Relaxed structures from a DFT study of N on As's site in BAs (F-43m); neutral

They can include metastable forms, forms that only their symmetry keeps from distorting, and reference structures, such as a clean host or a free molecule. Many lattices were held, and may come from another functional.

A supercell with the defect (31 As, 32 B and 1 N atoms), relaxed in r2SCAN:
64
Lattice="0 9.573 0 -9.573 0 0 0 0 9.573" pbc="T T T"
B -9.376 0.197 0.196
B -7.376 2.197 0.196
N -8.376 1.197 1.196
As -3.59 1.197 1.196
As -6.035 3.538 1.214
As -1.144 3.538 1.178
As -8.376 5.984 1.196
As -3.59 5.984 1.196
As -6.035 8.429 1.178
As -1.144 8.429 1.214
B -7.376 0.197 2.196
B -9.376 2.197 2.196
B -4.786 2.397 2.396
B -7.176 4.787 2.396
B -2.367 4.761 2.397
B -4.812 7.206 2.397
B -0.003 7.18 2.396
B -2.393 9.57 2.396
As -6.035 1.215 3.537
As -1.144 1.179 3.537
As -8.358 3.538 3.537
As -8.394 8.429 3.537
As -3.585 3.588 3.587
As -5.985 5.988 3.587
As -1.194 5.979 3.587
As -3.594 8.379 3.587
B -7.176 2.397 4.786
B -2.367 2.398 4.761
B -4.785 4.788 4.787
B -0.004 4.761 4.761
B -7.175 7.206 4.761
B -2.394 7.179 4.787
B -4.812 9.569 4.761
B -0.003 9.57 4.786
As -8.376 1.197 5.983
As -3.59 1.197 5.983
As -5.985 3.588 5.987
As -1.194 3.588 5.978
As -8.376 5.984 5.983
As -3.59 5.984 5.983
As -5.985 8.379 5.978
As -1.194 8.379 5.987
B -4.812 2.398 7.205
B -0.003 2.397 7.179
B -7.175 4.761 7.205
B -2.394 4.788 7.178
B -4.785 7.179 7.178
B -0.004 7.206 7.205
B -7.176 9.57 7.179
B -2.367 9.569 7.205
As -6.035 1.179 8.428
As -1.144 1.215 8.428
As -8.394 3.538 8.428
As -3.594 3.588 8.378
As -5.985 5.979 8.378
As -1.194 5.988 8.378
As -8.358 8.429 8.428
As -3.585 8.379 8.378
B -2.393 2.397 9.569
B -4.812 4.761 9.568
B -0.003 4.787 9.569
B -7.176 7.18 9.569
B -2.367 7.206 9.568
B -4.786 9.57 9.569

A supercell with the defect (107 As, 108 B and 1 N atoms), relaxed in r2SCAN:
216
Lattice="0 14.3596 0 -14.3596 0 0 0 0 14.3596" pbc="T T T"
B -4.783 0.003 0.002
B -7.183 2.391 0.002
B -9.611 4.749 0.001
B -4.784 4.783 0
B -11.969 7.177 0.002
B -7.189 7.171 0.001
B -2.389 7.178 0
B -14.357 9.577 0.002
B -9.576 9.576 0
B -4.777 9.583 0.001
B -7.182 11.97 0
B -2.355 12.005 0.001
B -14.157 0.203 0.202
B -12.168 2.192 0.202
N -13.164 1.195 1.198
As -8.384 1.197 1.197
As -3.583 1.196 1.197
As -10.829 3.53 1.215
As -1.137 3.53 1.178
As -5.983 3.587 1.197
As -13.163 5.976 1.197
As -8.397 5.963 1.2
As -3.57 5.963 1.194
As -10.772 8.376 1.197
As -5.983 8.376 1.197
As -1.195 8.376 1.197
As -13.163 10.777 1.197
As -8.397 10.79 1.194
As -3.57 10.79 1.2
As -10.829 13.223 1.178
As -5.983 13.165 1.197
As -1.138 13.222 1.215
B -12.169 0.203 2.191
B -14.157 2.191 2.191
B -7.183 0.003 2.39
B -9.577 2.398 2.397
B -4.783 2.391 2.39
B -2.355 4.748 2.392
B -11.962 4.783 2.397
B -7.182 4.783 2.393
B -14.357 7.176 2.39
B -9.577 7.178 2.393
B -4.777 7.17 2.392
B -11.969 9.577 2.39
B -7.189 9.583 2.392
B -2.389 9.575 2.393
B -9.611 12.005 2.392
B -4.784 11.97 2.393
B -0.004 11.971 2.397
B -2.389 14.356 2.397
As -10.83 1.215 3.53
As -1.138 1.178 3.531
As -13.144 3.53 3.53
As -13.181 13.222 3.531
As -5.983 1.196 3.588
As -8.378 3.589 3.59
As -3.579 3.583 3.583
As -10.77 5.981 3.59
As -5.982 5.98 3.587
As -1.19 5.971 3.583
As -13.163 8.376 3.588
As -8.38 8.378 3.587
As -3.587 8.374 3.587
As -10.777 10.781 3.583
As -5.985 10.772 3.587
As -1.197 10.771 3.59
As -8.388 13.17 3.583
As -3.588 13.163 3.59
B -9.611 0.001 4.748
B -2.355 2.392 4.748
B 0.001 4.748 4.748
B -11.967 12.005 4.748
B -4.784 0 4.783
B -11.962 2.398 4.782
B -7.182 2.393 4.783
B -9.572 4.787 4.787
B -4.781 4.782 4.782
B -11.966 7.178 4.783
B -7.179 7.18 4.784
B -2.389 7.174 4.782
B -9.577 9.579 4.782
B -4.787 9.573 4.785
B 0 9.575 4.783
B -7.185 11.971 4.782
B -2.394 11.966 4.787
B -0.004 14.356 4.782
As -13.163 1.196 5.976
As -8.397 1.199 5.963
As -3.57 1.193 5.963
As -10.77 3.589 5.981
As -5.982 3.587 5.98
As -1.19 3.583 5.972
As -13.16 5.963 5.963
As -8.377 5.983 5.983
As -3.588 5.981 5.981
As -10.773 8.378 5.98
As -5.983 8.376 5.982
As -1.194 8.374 5.981
As -13.166 10.79 5.963
As -8.379 10.772 5.981
As -3.59 10.769 5.983
As -10.777 13.17 5.972
As -5.985 13.165 5.981
As -1.197 13.163 5.982
B -11.969 0.003 7.176
B -7.189 0.001 7.17
B -2.389 0 7.177
B -14.357 2.391 7.176
B -9.576 2.393 7.177
B -4.777 2.393 7.17
B -11.966 4.783 7.177
B -7.179 4.785 7.18
B -2.389 4.782 7.174
B -9.575 7.18 7.18
B -4.785 7.179 7.179
B 0.001 7.17 7.17
B -11.967 9.583 7.17
B -7.181 9.574 7.179
B -2.391 9.573 7.18
B -9.577 11.971 7.174
B -4.787 11.968 7.18
B 0 11.97 7.177
As -10.772 1.196 8.377
As -5.983 1.196 8.377
As -1.195 1.196 8.377
As -13.163 3.587 8.377
As -8.379 3.587 8.378
As -3.587 3.587 8.375
As -10.773 5.98 8.378
As -5.983 5.982 8.377
As -1.194 5.98 8.375
As -13.163 8.376 8.377
As -8.378 8.376 8.377
As -3.589 8.376 8.377
As -10.773 10.772 8.375
As -5.983 10.771 8.377
As -1.194 10.772 8.378
As -13.163 13.165 8.377
As -8.38 13.166 8.375
As -3.587 13.165 8.378
B -14.357 0.003 9.576
B -9.577 0 9.575
B -4.777 0.001 9.582
B -11.969 2.391 9.576
B -7.189 2.393 9.582
B -2.389 2.393 9.575
B -9.577 4.782 9.578
B -4.787 4.785 9.572
B 0 4.783 9.575
B -11.967 7.171 9.582
B -7.18 7.179 9.574
B -2.391 7.18 9.572
B -9.575 9.573 9.572
B -4.785 9.574 9.574
B 0.001 9.583 9.582
B -11.966 11.97 9.575
B -7.179 11.968 9.572
B -2.389 11.971 9.579
As -13.163 1.197 10.777
As -8.397 1.193 10.79
As -3.57 1.199 10.79
As -10.777 3.583 10.781
As -5.985 3.587 10.773
As -1.196 3.589 10.772
As -13.166 5.963 10.79
As -8.379 5.981 10.772
As -3.59 5.983 10.77
As -10.773 8.375 10.773
As -5.983 8.376 10.771
As -1.194 8.378 10.773
As -13.16 10.79 10.79
As -8.377 10.77 10.77
As -3.588 10.772 10.772
As -10.77 13.163 10.772
As -5.982 13.166 10.773
As -1.19 13.17 10.781
B -7.182 0 11.97
B -2.355 0.001 12.005
B -9.611 2.392 12.004
B -4.784 2.393 11.97
B -0.004 2.398 11.97
B -11.967 4.749 12.004
B -7.185 4.782 11.97
B -2.393 4.787 11.966
B -9.577 7.175 11.97
B -4.787 7.18 11.968
B 0 7.178 11.97
B -11.966 9.576 11.97
B -7.179 9.573 11.968
B -2.389 9.579 11.971
B -9.572 11.966 11.966
B -4.781 11.971 11.971
B 0.001 12.005 12.005
B -11.962 14.356 11.97
As -10.829 1.178 13.223
As -5.983 1.196 13.165
As -1.137 1.215 13.223
As -13.182 3.53 13.223
As -8.388 3.583 13.17
As -3.588 3.589 13.163
As -10.777 5.972 13.17
As -5.985 5.98 13.166
As -1.197 5.981 13.163
As -13.163 8.376 13.165
As -8.379 8.375 13.166
As -3.587 8.378 13.166
As -10.77 10.771 13.163
As -5.982 10.772 13.166
As -1.19 10.781 13.17
As -13.144 13.223 13.223
As -8.378 13.163 13.163
As -3.579 13.17 13.17
B -2.389 2.398 14.355
B -0.004 4.783 14.355
B -11.962 11.971 14.355
B -9.577 14.356 14.355

A supercell with the defect (31 As, 32 B and 1 N atoms), relaxed in HSE06 with r2SCAN's correction to the forces for the k-mesh:
64
Lattice="0 9.5368 0 -9.5368 0 0 0 0 9.5368" pbc="T T T"
B -9.334 0.203 0.2
B -7.354 2.183 0.201
N -8.345 1.191 1.193
As -3.577 1.191 1.193
As -6.015 3.522 1.21
As -1.14 3.522 1.176
As -8.346 5.959 1.193
As -3.577 5.959 1.193
As -6.015 8.397 1.176
As -1.14 8.397 1.21
B -7.353 0.203 2.182
B -9.334 2.184 2.182
B -4.767 2.389 2.387
B -2.357 4.743 2.387
B -7.148 4.769 2.387
B -4.794 7.18 2.387
B -0.002 7.154 2.387
B -2.383 9.534 2.387
As -6.015 1.208 3.524
As -1.14 1.174 3.524
As -8.329 3.522 3.524
As -8.363 8.397 3.524
As -3.573 3.573 3.575
As -5.964 5.964 3.575
As -1.191 5.955 3.575
As -3.581 8.346 3.575
B -2.357 2.389 4.741
B -0.002 4.743 4.741
B -7.148 7.18 4.741
B -4.794 9.534 4.741
B -7.148 2.389 4.767
B -4.766 4.771 4.769
B -2.384 7.152 4.768
B -0.002 9.534 4.767
As -8.346 1.191 5.962
As -3.577 1.191 5.962
As -5.964 3.573 5.966
As -1.191 3.573 5.957
As -8.346 5.959 5.962
As -3.577 5.96 5.961
As -5.964 8.346 5.957
As -1.191 8.346 5.966
B -4.794 2.389 7.178
B -0.002 2.389 7.152
B -7.148 4.743 7.178
B -2.384 4.771 7.15
B -4.766 7.152 7.15
B -0.002 7.18 7.178
B -7.148 9.534 7.152
B -2.357 9.534 7.178
As -3.582 3.573 8.348
As -5.964 5.955 8.348
As -1.191 5.964 8.348
As -3.573 8.346 8.348
As -6.015 1.174 8.399
As -1.14 1.208 8.399
As -8.363 3.522 8.399
As -8.329 8.397 8.399
B -2.383 2.389 9.532
B -4.794 4.743 9.532
B -0.002 4.769 9.532
B -7.148 7.153 9.532
B -2.357 7.18 9.532
B -4.767 9.534 9.532

A supercell with the defect (31 As, 32 B and 1 N atoms), relaxed in PBEsol with r2SCAN's correction to the forces for the k-mesh:
64
Lattice="0 9.5552 0 -9.5552 0 0 0 0 9.5552" pbc="T T T"
B -9.347 0.208 0.206
B -7.373 2.182 0.207
N -8.363 1.192 1.196
As -3.584 1.193 1.195
As -6.029 3.527 1.211
As -1.14 3.527 1.179
As -8.362 5.971 1.195
As -3.584 5.971 1.195
As -6.029 8.415 1.179
As -1.14 8.415 1.211
B -7.372 0.208 2.181
B -9.347 2.183 2.181
B -4.777 2.393 2.391
B -7.162 4.779 2.391
B -2.361 4.751 2.391
B -4.804 7.195 2.391
B -0.002 7.167 2.391
B -2.388 9.553 2.391
As -6.029 1.209 3.529
As -1.14 1.178 3.529
As -8.346 3.527 3.529
As -8.377 8.415 3.529
As -3.58 3.58 3.582
As -5.975 5.975 3.582
As -1.193 5.967 3.582
As -3.588 8.362 3.582
B -2.361 2.393 4.749
B -0.002 4.751 4.749
B -7.162 7.195 4.749
B -4.804 9.553 4.749
B -7.162 2.393 4.777
B -4.776 4.78 4.778
B -2.389 7.166 4.778
B -0.002 9.553 4.777
As -8.362 1.193 5.973
As -3.584 1.194 5.973
As -5.975 3.58 5.977
As -1.193 3.58 5.969
As -8.362 5.971 5.973
As -3.584 5.971 5.973
As -5.975 8.362 5.969
As -1.193 8.362 5.977
B -4.804 2.393 7.193
B -0.002 2.393 7.165
B -7.163 4.751 7.193
B -2.389 4.78 7.164
B -4.776 7.166 7.164
B -0.002 7.195 7.193
B -7.162 9.553 7.165
B -2.361 9.553 7.193
As -6.029 1.178 8.417
As -1.14 1.209 8.417
As -8.378 3.527 8.417
As -3.588 3.58 8.364
As -5.975 5.967 8.364
As -1.193 5.975 8.364
As -8.346 8.415 8.417
As -3.58 8.362 8.364
B -2.388 2.393 9.551
B -4.804 4.751 9.551
B -0.002 4.779 9.551
B -7.162 7.167 9.551
B -2.361 7.195 9.551
B -4.777 9.553 9.551
